Relaxed structures: SiS2

A uniaxial stress strained SiS2 along [11-20]. Positive strain is tensile. The atoms and the rest of the lattice relaxed, so that the only stress is the imposed one.

SiS2 (P-3m1), relaxed in vdW-DF3-opt2 (Quantum ESPRESSO):
{"group": "P-3m1", "cell": {"a": 3.291, "c": 5.801}, "sites": [["S", "2d", "1/3", "2/3", 0.2291], ["Si", "1a", 0, 0, 0]]}

SiS2 (P-3m1), -0.5% uniaxial strain along [11-20], relaxed in r2SCAN+D3(BJ) (VASP):
{"group": "C2/m", "cell": {"a": 5.674, "b": 3.256, "c": 5.843, "beta": 90.02}, "sites": [["S", "4i", 0.1666, 0.5, 0.2245], ["Si", "2a", 0, 0, 0]]}

SiS2 (P-3m1), -0.5% uniaxial strain along [11-20], relaxed in rev-vdW-DF2 (VASP):
{"group": "C2/m", "cell": {"a": 5.706, "b": 3.274, "c": 5.818, "beta": 90.01}, "sites": [["S", "4i", 0.1666, 0.5, 0.2284], ["Si", "2a", 0, 0, 0]]}

SiS2 (P-3m1), -0.5% uniaxial strain along [11-20], relaxed in vdW-DF3-opt2 (Quantum ESPRESSO):
{"group": "C2/m", "cell": {"a": 5.707, "b": 3.275, "c": 5.807, "beta": 90.01}, "sites": [["S", "4i", 0.1666, 0.5, 0.2291], ["Si", "2a", 0, 0, 0]]}

SiS2 (P-3m1), +0.5% uniaxial strain along [11-20], relaxed in r2SCAN+D3(BJ) (VASP):
{"group": "C2/m", "cell": {"a": 5.662, "b": 3.289, "c": 5.835, "beta": 90.02}, "sites": [["S", "4i", 0.1668, 0.5, 0.7757], ["Si", "2a", 0, 0, 0]]}

SiS2 (P-3m1), +0.5% uniaxial strain along [11-20], relaxed in rev-vdW-DF2 (VASP):
{"group": "C2/m", "cell": {"a": 5.694, "b": 3.307, "c": 5.807, "beta": 90.0}, "sites": [["S", "4i", 0.1668, 0.5, 0.2284], ["Si", "2a", 0, 0, 0]]}

SiS2 (P-3m1), +0.5% uniaxial strain along [11-20], relaxed in vdW-DF3-opt2 (Quantum ESPRESSO):
{"group": "C2/m", "cell": {"a": 5.695, "b": 3.308, "c": 5.796, "beta": 90.01}, "sites": [["S", "4i", 0.1668, 0.5, 0.771], ["Si", "2a", 0, 0, 0]]}

SiS2 (P-3m1), +1% uniaxial strain along [11-20], relaxed in r2SCAN+D3(BJ) (VASP):
{"group": "C2/m", "cell": {"a": 5.656, "b": 3.305, "c": 5.83, "beta": 90.03}, "sites": [["S", "4i", 0.1669, 0.5, 0.7757], ["Si", "2a", 0, 0, 0]]}

SiS2 (P-3m1), +1% uniaxial strain along [11-20], relaxed in rev-vdW-DF2 (VASP):
{"group": "C2/m", "cell": {"a": 5.688, "b": 3.324, "c": 5.801, "beta": 90.01}, "sites": [["S", "4i", 0.1669, 0.5, 0.7716], ["Si", "2a", 0, 0, 0]]}

SiS2 (P-3m1), +1% uniaxial strain along [11-20], relaxed in vdW-DF3-opt2 (Quantum ESPRESSO):
{"group": "C2/m", "cell": {"a": 5.689, "b": 3.324, "c": 5.79, "beta": 90.02}, "sites": [["S", "4i", 0.1669, 0.5, 0.771], ["Si", "2a", 0, 0, 0]]}

SiS2 (P-3m1), +1% uniaxial strain along [11-20], relaxed in r2SCAN+rVV10 (VASP):
{"group": "C2/m", "cell": {"a": 5.668, "b": 3.312, "c": 5.867, "beta": 90.05}, "sites": [["S", "4i", 0.1669, 0.5, 0.7767], ["Si", "2a", 0, 0, 0]]}

SiS2 (P-3m1), +1% uniaxial strain along [11-20], other dimensions held, relaxed in r2SCAN+D3(BJ) (VASP):
{"group": "C2/m", "cell": {"a": 5.668, "b": 3.305, "c": 5.839, "beta": 90.0}, "sites": [["S", "4i", 0.167, 0.5, 0.7762], ["Si", "2a", 0, 0, 0]]}

SiS2 (P-3m1), +1% uniaxial strain along [11-20], other dimensions held, relaxed in rev-vdW-DF2 (VASP):
{"group": "C2/m", "cell": {"a": 5.7, "b": 3.324, "c": 5.812, "beta": 90.0}, "sites": [["S", "4i", 0.1669, 0.5, 0.7722], ["Si", "2a", 0, 0, 0]]}

SiS2 (P-3m1), +1% uniaxial strain along [11-20], other dimensions held, relaxed in vdW-DF3-opt2 (Quantum ESPRESSO):
{"group": "C2/m", "cell": {"a": 5.701, "b": 3.324, "c": 5.801, "beta": 90.0}, "sites": [["S", "4i", 0.1669, 0.5, 0.7715], ["Si", "2a", 0, 0, 0]]}
